Relaxed structures: AlAsSSe3

A uniaxial stress strained AlAsSSe3 along [010]. Positive strain is tensile. Indices refer to the conventional cell of the ordered crystal (P1). On the tetragonal axes of the simpler crystal in which S and Se aren't told apart, [010] is of the type <100>. The atoms and the rest of the lattice relaxed, so that the only stress is the imposed one.

AlAsSSe3 (P1), relaxed in PBEsol (GPAW):
6
Lattice="-0.0099 5.5952 -0.0023 5.6666 0.0031 -0.0014 2.8507 2.6913 -4.7831" pbc="T T T"
Al 8.504 8.26 -4.785
Se 7.074 4.334 -3.773
S 4.219 6.902 -3.601
As 2.877 5.603 -2.42
Se 1.495 1.442 -1.172
Se 4.097 4.082 -1.091

AlAsSSe3 (P1), relaxed in OFR2 (VASP):
6
Lattice="-0.0095 5.6874 -0.0109 5.7649 0.0038 0.0096 2.8913 2.7433 -4.7256" pbc="T T T"
Al 2.884 8.416 -4.731
Se 7.225 4.362 -3.669
S 4.229 7.008 -3.576
As 2.903 5.701 -2.398
Se 1.516 1.437 -1.151
Se 4.205 4.229 -1.121

AlAsSSe3 (P1), relaxed in HISS (our DFT code):
6
Lattice="-0.0206 5.8464 -0.0135 5.947 -0.0071 0.0184 2.9703 2.8166 -4.6454" pbc="T T T"
Al 2.974 2.816 -4.637
Se 7.533 4.448 -3.559
S 4.227 7.176 -3.524
As 2.963 5.853 -2.354
Se 1.582 1.387 -1.128
Se 4.346 4.461 -1.138

AlAsSSe3 (P1), -0.8% uniaxial strain along [010], relaxed in HSE06 (our DFT code):
6
Lattice="-0.018 5.8955 -0.0091 5.9709 -0.0045 0.0139 2.9869 2.8381 -4.6778" pbc="T T T"
Al 2.99 2.835 -4.667
Se 7.569 4.486 -3.597
S 4.255 7.243 -3.541
As 2.98 5.902 -2.37
Se 1.58 1.393 -1.139
Se 4.369 4.499 -1.139

AlAsSSe3 (P1), -0.8% uniaxial strain along [010], relaxed in PBEsol (GPAW):
6
Lattice="-0.0059 5.5764 -0.0005 5.6204 0.007 -0.0032 2.8309 2.6827 -4.8156" pbc="T T T"
Al 8.442 8.236 -4.814
Se 7.008 4.329 -3.802
S 4.203 6.882 -3.621
As 2.861 5.584 -2.438
Se 1.482 1.443 -1.182
Se 4.068 4.06 -1.098

AlAsSSe3 (P1), -0.8% uniaxial strain along [010], relaxed in r2SCAN (our DFT code):
6
Lattice="-0.0129 5.8341 -0.0137 5.8998 0.0006 0.0142 2.9536 2.8147 -4.7058" pbc="T T T"
Al 2.945 8.642 -4.71
Se 7.45 4.45 -3.625
S 4.248 7.179 -3.565
As 2.954 5.847 -2.389
Se 1.553 1.412 -1.146
Se 4.32 4.421 -1.142

AlAsSSe3 (P1), -0.8% uniaxial strain along [010], relaxed in OFR2 (VASP):
6
Lattice="-0.0057 5.6694 -0.0106 5.7211 0.0074 0.0082 2.8721 2.7363 -4.7569" pbc="T T T"
Al 2.869 8.39 -4.759
Se 7.162 4.357 -3.697
S 4.214 6.987 -3.597
As 2.887 5.685 -2.416
Se 1.504 1.438 -1.16
Se 4.177 4.21 -1.129

AlAsSSe3 (P1), -0.8% uniaxial strain along [010], relaxed in HISS (our DFT code):
6
Lattice="-0.0175 5.8297 -0.0129 5.9001 -0.0041 0.0171 2.9491 2.8096 -4.6736" pbc="T T T"
Al 2.953 2.808 -4.662
Se 7.465 4.442 -3.583
S 4.21 7.157 -3.542
As 2.943 5.837 -2.37
Se 1.568 1.39 -1.138
Se 4.315 4.442 -1.146

AlAsSSe3 (P1), +0.8% uniaxial strain along [010], relaxed in HSE06 (our DFT code):
6
Lattice="-0.0274 5.9239 -0.0107 6.0672 -0.0137 0.018 3.0278 2.8484 -4.6262" pbc="T T T"
Al 3.03 2.847 -4.623
Se 7.706 4.489 -3.552
S 4.284 7.277 -3.507
As 3.017 5.926 -2.34
Se 1.609 1.385 -1.121
Se 4.43 4.529 -1.124

AlAsSSe3 (P1), +0.8% uniaxial strain along [010], relaxed in PBEsol (GPAW):
6
Lattice="-0.0154 5.6125 -0.0019 5.711 -0.0024 0 2.8693 2.6966 -4.7513" pbc="T T T"
Se 7.137 4.333 -3.744
S 4.233 6.919 -3.579
As 2.892 5.618 -2.402
Se 1.506 1.441 -1.165
Se 4.123 4.1 -1.082
Al 5.694 5.582 -0.003

AlAsSSe3 (P1), +0.8% uniaxial strain along [010], relaxed in r2SCAN (our DFT code):
6
Lattice="-0.022 5.8687 -0.0152 5.995 -0.0084 0.0173 2.9948 2.8279 -4.6473" pbc="T T T"
Al 2.977 8.691 -4.66
Se 7.586 4.457 -3.575
S 4.278 7.219 -3.527
As 2.99 5.878 -2.356
Se 1.582 1.405 -1.126
Se 4.379 4.458 -1.126

AlAsSSe3 (P1), +0.8% uniaxial strain along [010], relaxed in OFR2 (VASP):
6
Lattice="-0.015 5.7076 -0.0118 5.8134 -0.0017 0.0113 2.9118 2.7509 -4.6916" pbc="T T T"
Al 2.899 8.446 -4.701
Se 7.292 4.364 -3.639
S 4.244 7.03 -3.554
As 2.92 5.719 -2.379
Se 1.531 1.435 -1.14
Se 4.236 4.25 -1.113

AlAsSSe3 (P1), +0.8% uniaxial strain along [010], relaxed in HISS (our DFT code):
6
Lattice="-0.0246 5.8623 -0.0142 5.9952 -0.0111 0.0199 2.9916 2.8228 -4.618" pbc="T T T"
Al 2.995 2.823 -4.614
Se 7.602 4.452 -3.537
S 4.243 7.195 -3.506
As 2.982 5.867 -2.338
Se 1.598 1.383 -1.118
Se 4.377 4.478 -1.13

AlAsSSe3 (P1), +1.6% uniaxial strain along [010], relaxed in HSE06 (our DFT code):
6
Lattice="-0.0285 5.9415 -0.0105 6.1154 -0.0148 0.0186 3.0511 2.8561 -4.5987" pbc="T T T"
Se 7.779 4.498 -3.529
S 4.304 7.296 -3.49
As 3.038 5.943 -2.323
Se 1.623 1.382 -1.111
Se 4.463 4.552 -1.115
Al -0.025 5.941 -0.011

AlAsSSe3 (P1), +1.6% uniaxial strain along [010], relaxed in PBEsol (GPAW):
6
Lattice="-0.0217 5.6314 -0.0019 5.7563 -0.0088 0.0013 2.888 2.7024 -4.7194" pbc="T T T"
Se 7.201 4.332 -3.715
S 4.246 6.938 -3.557
As 2.906 5.635 -2.383
Se 1.518 1.438 -1.157
Se 4.15 4.119 -1.073
Al 5.733 5.595 -0.004

AlAsSSe3 (P1), +1.6% uniaxial strain along [010], relaxed in r2SCAN (our DFT code):
6
Lattice="-0.0243 5.8885 -0.0161 6.0425 -0.0107 0.0185 3.0167 2.8368 -4.6168" pbc="T T T"
Se 7.655 4.466 -3.55
S 4.296 7.241 -3.507
As 3.01 5.896 -2.339
Se 1.596 1.403 -1.114
Se 4.413 4.481 -1.119
Al -0.02 5.885 -0.017

AlAsSSe3 (P1), +1.6% uniaxial strain along [010], relaxed in OFR2 (VASP):
6
Lattice="-0.0198 5.7271 -0.0129 5.8595 -0.0065 0.0123 2.932 2.7587 -4.6597" pbc="T T T"
Se 7.358 4.368 -3.612
S 4.259 7.051 -3.533
As 2.936 5.737 -2.361
Se 1.544 1.433 -1.131
Se 4.265 4.271 -1.105
Al -0.017 5.715 -0.014

AlAsSSe3 (P1), +1.6% uniaxial strain along [010], relaxed in HISS (our DFT code):
6
Lattice="-0.0287 5.8787 -0.0152 6.0428 -0.0152 0.0213 3.0126 2.8292 -4.5913" pbc="T T T"
Se 7.671 4.455 -3.515
S 4.258 7.213 -3.49
As 3 5.882 -2.323
Se 1.612 1.38 -1.107
Se 4.407 4.496 -1.123
Al 0.003 0 0

AlAsSSe3 (P1), +1.6% uniaxial strain along [010], other dimensions held, relaxed in HSE06 (our DFT code):
6
Lattice="-0.0225 5.9108 -0.0096 6.1154 -0.0087 0.0157 3.0563 2.8437 -4.6504" pbc="T T T"
Se 7.788 4.482 -3.569
S 4.311 7.263 -3.523
As 3.045 5.915 -2.349
Se 1.623 1.378 -1.126
Se 4.469 4.529 -1.13
Al -0.019 5.91 -0.015

AlAsSSe3 (P1), +1.6% uniaxial strain along [010], other dimensions held, relaxed in PBEsol (GPAW):
6
Lattice="-0.0102 5.5937 -0.0013 5.7563 0.003 -0.0013 2.8956 2.6897 -4.7838" pbc="T T T"
Se 7.218 4.322 -3.767
S 4.26 6.903 -3.598
As 2.92 5.603 -2.416
Se 1.515 1.434 -1.178
Se 4.157 4.093 -1.084
Al 5.747 5.566 -0.014

AlAsSSe3 (P1), +1.6% uniaxial strain along [010], other dimensions held, relaxed in r2SCAN (our DFT code):
6
Lattice="-0.0172 5.8519 -0.0143 6.0425 -0.0035 0.0159 3.0222 2.8216 -4.6758" pbc="T T T"
Se 7.666 4.448 -3.595
S 4.303 7.202 -3.545
As 3.018 5.863 -2.367
Se 1.597 1.398 -1.132
Se 4.419 4.453 -1.133
Al -0.013 5.847 -0.021

AlAsSSe3 (P1), +1.6% uniaxial strain along [010], other dimensions held, relaxed in OFR2 (VASP):
6
Lattice="-0.0093 5.689 -0.011 5.8595 0.0042 0.0094 2.9393 2.7443 -4.7247" pbc="T T T"
Se 7.372 4.353 -3.662
S 4.27 7.011 -3.575
As 2.948 5.703 -2.393
Se 1.545 1.429 -1.15
Se 4.275 4.245 -1.12
Al -0.005 5.677 -0.018

AlAsSSe3 (P1), +1.6% uniaxial strain along [010], other dimensions held, relaxed in HISS (our DFT code):
6
Lattice="-0.0219 5.8462 -0.0141 6.0428 -0.0083 0.0186 3.0179 2.8164 -4.6458" pbc="T T T"
Se 7.68 4.44 -3.556
S 4.264 7.179 -3.525
As 3.008 5.852 -2.35
Se 1.613 1.376 -1.123
Se 4.415 4.473 -1.14
Al -0.018 5.846 -0.019
